Relaxed structures: HfNbCoGe2

Biaxial strain was applied to HfNbCoGe2 in the (001) plane. Positive strain is tensile. Indices refer to the conventional cell of the ordered crystal (C2/m). The atoms and the rest of the lattice relaxed, so that the only stress is the imposed one.

HfNbCoGe2 (C2/m), -1% biaxial strain in the (001) plane, relaxed in r2SCAN (VASP):
{"group": "C2/m", "cell": {"a": 9.379, "b": 3.89, "c": 9.495, "beta": 116.95}, "sites": [["Co", "4i", 0.2145, 0.5, 0.8295], ["Ge", "4i", 0.0361, 0.5, 0.3849], ["Ge", "4i", 0.1582, 0.5, 0.0575], ["Hf", "4i", 0.0067, 0, 0.1758], ["Nb", "4i", 0.1809, 0, 0.6067]]}

HfNbCoGe2 (C2/m), -1% biaxial strain in the (001) plane, relaxed in PBEsol (VASP):
{"group": "C2/m", "cell": {"a": 9.341, "b": 3.88, "c": 9.421, "beta": 116.96}, "sites": [["Co", "4i", 0.2141, 0.5, 0.8298], ["Ge", "4i", 0.0369, 0.5, 0.3857], ["Ge", "4i", 0.1578, 0.5, 0.0579], ["Hf", "4i", 0.0072, 0, 0.1766], ["Nb", "4i", 0.1806, 0, 0.6069]]}

HfNbCoGe2 (C2/m), +1% biaxial strain in the (001) plane, relaxed in r2SCAN (VASP):
{"group": "C2/m", "cell": {"a": 9.568, "b": 3.969, "c": 9.41, "beta": 117.98}, "sites": [["Co", "4i", 0.2171, 0.5, 0.8333], ["Ge", "4i", 0.0356, 0.5, 0.3837], ["Ge", "4i", 0.1582, 0.5, 0.0602], ["Hf", "4i", 0.0065, 0, 0.1758], ["Nb", "4i", 0.1804, 0, 0.6057]]}

HfNbCoGe2 (C2/m), +1% biaxial strain in the (001) plane, relaxed in PBEsol (VASP):
{"group": "C2/m", "cell": {"a": 9.53, "b": 3.958, "c": 9.333, "beta": 118.0}, "sites": [["Co", "4i", 0.2168, 0.5, 0.8338], ["Ge", "4i", 0.0364, 0.5, 0.3845], ["Ge", "4i", 0.1578, 0.5, 0.0606], ["Hf", "4i", 0.0069, 0, 0.1764], ["Nb", "4i", 0.18, 0, 0.6056]]}

HfNbCoGe2 (C2/m), +2% biaxial strain in the (001) plane, relaxed in r2SCAN (VASP):
{"group": "C2/m", "cell": {"a": 9.663, "b": 4.008, "c": 9.375, "beta": 118.5}, "sites": [["Co", "4i", 0.2186, 0.5, 0.8355], ["Ge", "4i", 0.0351, 0.5, 0.3831], ["Ge", "4i", 0.1581, 0.5, 0.0614], ["Hf", "4i", 0.0064, 0, 0.1757], ["Nb", "4i", 0.18, 0, 0.6047]]}

HfNbCoGe2 (C2/m), +2% biaxial strain in the (001) plane, relaxed in PBEsol (VASP):
{"group": "C2/m", "cell": {"a": 9.625, "b": 3.997, "c": 9.295, "beta": 118.52}, "sites": [["Co", "4i", 0.2184, 0.5, 0.836], ["Ge", "4i", 0.036, 0.5, 0.3838], ["Ge", "4i", 0.1577, 0.5, 0.0618], ["Hf", "4i", 0.0067, 0, 0.1763], ["Nb", "4i", 0.1796, 0, 0.6045]]}

HfNbCoGe2 (C2/m), +2% biaxial strain in the (001) plane, other dimensions held, relaxed in r2SCAN (VASP):
{"group": "C2/m", "cell": {"a": 9.663, "b": 4.008, "c": 9.492, "beta": 117.94}, "sites": [["Co", "4i", 0.2173, 0.5, 0.8334], ["Ge", "4i", 0.0354, 0.5, 0.383], ["Ge", "4i", 0.1592, 0.5, 0.0608], ["Hf", "4i", 0.0061, 0, 0.1752], ["Nb", "4i", 0.1799, 0, 0.6056]]}

HfNbCoGe2 (C2/m), +2% biaxial strain in the (001) plane, other dimensions held, relaxed in PBEsol (VASP):
{"group": "C2/m", "cell": {"a": 9.625, "b": 3.997, "c": 9.415, "beta": 117.96}, "sites": [["Co", "4i", 0.217, 0.5, 0.8341], ["Ge", "4i", 0.0361, 0.5, 0.3838], ["Ge", "4i", 0.1587, 0.5, 0.0613], ["Hf", "4i", 0.0064, 0, 0.1758], ["Nb", "4i", 0.1794, 0, 0.6054]]}
